Crystal record: Mn10B4GaGe (I422)

This crystal was derived from Mn5B2Si (I4/mcm) by replacing Si by Ga, then replacing 50% of the Ga by Ge in an ordered pattern.

r2SCAN: meta-GGA DFT (VASP), gave the structure
PBEsol: plane-wave DFT (Quantum ESPRESSO), relaxed for itself
PET-OMat-S: machine-learned potential, relaxed for itself

Computing times, on virtual CPUs of a shared Intel Xeon server
Method | k-points | One run
r2SCAN (VASP) | 7×7×7 | not given
r2SCAN (GPAW) | 7×7×7 | 14 min on 8 CPUs
PBEsol (Quantum ESPRESSO) | 7×7×7 | not given
SCAN+rVV10 (VASP) | 7×7×7 | not given
PET-OMat-S | n/a | under 1 s on 1 CPU
PBEsol+DMFT (w2dynamics) | 6×6×6 | not given
One run is the wall time to compute the 16-atom cell from scratch, at fixed geometry with those k-points, plus any analysis of its bands, orbitals and charges, which differs between methods. DMFT's k-points and times are for primitive cells, which can have fewer atoms, and one run covers its bands and all the iterations of its loop.

r2SCAN tends to overstate a metal's moments. The formation energy's elemental references include antiferromagnetic fcc Mn. The density of states is a broadened average over interpolated bands, and can be 20% or more from the value at the Fermi level itself. The spins were started parallel, and another order may lie lower.

data_Mn10B4GaGe
_symmetry_space_group_name_H-M 'I422'
_symmetry_Int_Tables_number 97
_cell_length_a 5.643
_cell_length_b 5.643
_cell_length_c 10.841
_cell_angle_alpha 90
_cell_angle_beta 90
_cell_angle_gamma 90
loop_
_atom_site_label
_atom_site_fract_x
_atom_site_fract_y
_atom_site_fract_z
B1 0.3814 0.1186 0.25
Ge1 0 0 0
Ga1 0 0 0.5
Mn1 0 0 0.2505
Mn2 0.1695 0.329 0.119

Property | Method and value
Formation energy (eV/atom) | r2SCAN gives −0.251, PBEsol gives −0.332, PET-OMat-S gives −0.312
Spin moment per atom (μB) | r2SCAN gives 1.31, PBEsol gives 0.93
Volume per atom (Å³) | r2SCAN gives 10.79, PBEsol gives 9.93, PET-OMat-S gives 10.37
Bulk modulus (GPa) | PET-OMat-S gives 161
Density of states within 0.4 eV of E_F (states/eV per atom) | r2SCAN gives 0.50, PBEsol gives 0.83

It has no band gap in r2SCAN, and the states at the Fermi level are mainly Mn d. Dynamical mean-field theory (PBEsol+DMFT in w2dynamics; U = 6 eV and J = 0.76 eV on Mn d) describes the paramagnet at 600 K. Such results depend on U and J. The paramagnet is a bad metal, in which d electrons of Mn scatter too strongly to form quasiparticles, so it has no mass enhancement. It has unscreened d moments of up to 1.7 μB.

At 0 K, PET-OMat-S finds no imaginary vibration at the zone centre.